Relaxed structures: HfSiC2

In HfSiC2, every Hf atom was replaced by Ti or Zr. Each began in the structure of HfSiC2, and the atoms and the lattice relaxed within its symmetry.

TiSiC2 (P3m1), held on the lattice of HfSiC2, relaxed in PBEsol (VASP):
{"group": "P3m1", "cell": {"a": 3.296, "c": 16.504}, "sites": [["C", "1a", 0, 0, 0.39], ["C", "1a", 0, 0, 0.8601], ["C", "1b", "1/3", "2/3", 0.0369], ["C", "1b", "1/3", "2/3", 0.7031], ["C", "1c", "2/3", "1/3", 0.2139], ["C", "1c", "2/3", "1/3", 0.5455], ["Si", "1a", 0, 0, 0.507], ["Si", "1b", "1/3", "2/3", 0.8236], ["Si", "1c", "2/3", "1/3", 0.6654], ["Ti", "1a", 0, 0, 0.9912], ["Ti", "1b", "1/3", "2/3", 0.1665], ["Ti", "1c", "2/3", "1/3", 0.343]]}
